Crystal record: Li2ScCoF7 (Imma)

The starting structure is that of Na2MgScF7 (Imma), with Mg replaced by Co, and Na replaced by Li.

Method
VASP relaxed the atoms and the lattice in PBE+U, with PBE PAW potentials (Li_sv, F, Sc_sv, Co), a 520 eV cutoff, Gaussian smearing of 0.05 eV, U = 3.32 eV on Co d and 4×4×4 k-points along the computed cell's own vectors. r2SCAN was run once at that geometry, with no U, from the same starting spins. The spins are collinear and spin–orbit coupling is left out, so no moment has an orbital part. An atom's moment is the part within a sphere round it, so the atoms' moments needn't add up to the cell's. In a test, such moments on V to Ni lay typically 0.2 to 0.4 μB from measured ordered moments. In a test, a search of spin orders like the one below ended with antiparallel spins for three in four known antiferromagnets, and with parallel ones for seven in eight ferromagnets.

Computing times, on virtual CPUs of a shared server
Method | k-points | Work | Runs | Total CPU time
PBE+U (VASP) | 4×4×4 | 1 cell of 22 atoms, relaxed | 6 | 8 h
r2SCAN (VASP) | 4×4×4 | 1 cell of 22 atoms, fixed geometry | 1 | 2.3 h
A total includes any relaxation, mostly from another method's geometry, and further runs for band edges, spin states, other properties or references, whose cells and meshes can differ.

A machine-learned potential finds that the relaxed structure, once disturbed, distorts and gains about 54 meV per atom or more. The PBE+U formation energy is against the pure elements, each relaxed by the same method but with no U on Co. It includes the fitted corrections of Wang et al. (2021) that the Materials Project uses: −0.462 eV for each F and −1.638 eV for each Co. In a test on known compounds, such values lay typically 0.05 eV per atom from measured enthalpies, and over 0.18 in one case of ten. It doesn't show whether the crystal is stable against other compounds.

Results
Property | Method and value
Net spin moment of the 22-atom cell | PBE+U gives 0.00 μB, r2SCAN gives 0.00 μB
Formation energy | PBE+U gives −3.274 eV/atom
Volume | PBE+U gives 12.80 Å³ per atom

In PBE+U the state given has antiparallel spins that cancel, and a gap at the computed k-points. Its spins started with sizes of 4 μB on Co. The crystal was first relaxed from a start with parallel spins, and one other pattern of signs was then tried at that geometry. That lay 18 meV per atom of Co below the first state, so it was relaxed in its turn and is the one given. The first had parallel spins, with a net moment of 6.00 μB for this cell. An order that wasn't tried may lie lower. The relaxation kept the symmetry of the atoms and their starting spins. Any distortions of under 0.02 Å were then averaged out.

Structure
The crystal is orthorhombic (Imma). Its 22-atom cell in POSCAR format:
Li2ScCoF7
1.0
-3.7687 5.2961 3.5263
3.7687 -5.2961 3.5263
3.7687 5.2961 -3.5263
Li F Sc Co
4 14 2 2
Direct
0.5 0 0.5
0 0 0
0.5 0.5 0.5
0.5 0 0
0.3404 0.7673 0.5731
0.6941 0.7673 0.9269
0.0902 0.6699 0.8283
0.3416 0.2619 0.6717
0.3416 0.6699 0.0797
0.0902 0.2619 0.4203
0.9098 0.7381 0.5797
0.6584 0.3301 0.9203
0.6584 0.7381 0.3283
0.9098 0.3301 0.1717
0.0869 0.8369 0.25
0.6596 0.2327 0.4269
0.3059 0.2327 0.0731
0.9131 0.1631 0.75
0 0.5 0.5
0.5 0.5 0
0 0 0.5
0 0.5 0

Spin moments in μB, in the same order of atoms:
PBE+U: 0.00 0.00 0.00 0.00 0.00 0.00 −0.02 0.02 −0.02 0.02 0.02 −0.02 0.02 −0.02 0.00 0.00 0.00 0.00 0.00 0.00 2.78 −2.78
r2SCAN: 0.00 0.00 0.00 0.00 0.00 0.00 −0.03 0.03 −0.03 0.03 0.03 −0.03 0.03 −0.03 0.00 0.00 0.00 0.00 0.00 0.00 2.72 −2.73